Relaxed structures: PbSe

Biaxial strain was applied to a sheet of PbSe in its plane. Positive strain is tensile. Only the atoms relaxed in the strained cells.

A sheet of PbSe, +1.2% biaxial strain in its plane, relaxed in PBEsol (VASP):
4
Lattice="4.3796 0 0 0 4.3796 0 0 0 15.9078" pbc="T T F"
Se 0 3.285 6.535
Pb 2.19 1.095 6.59
Pb 0 3.285 9.317
Se 2.19 1.095 9.373

A sheet of PbSe, +2.4% biaxial strain in its plane, relaxed in PBEsol (VASP):
4
Lattice="4.4315 0 0 0 4.4315 0 0 0 15.9078" pbc="T T F"
Se 0 3.324 6.537
Pb 2.216 1.108 6.599
Pb 0 3.324 9.309
Se 2.216 1.108 9.371

A sheet of PbSe, +4.8% biaxial strain in its plane, relaxed in PBEsol (VASP):
4
Lattice="4.5354 0 0 0 4.5354 0 0 0 15.9078" pbc="T T F"
Se 0 3.402 6.54
Pb 2.268 1.134 6.615
Pb 0 3.402 9.293
Se 2.268 1.134 9.367
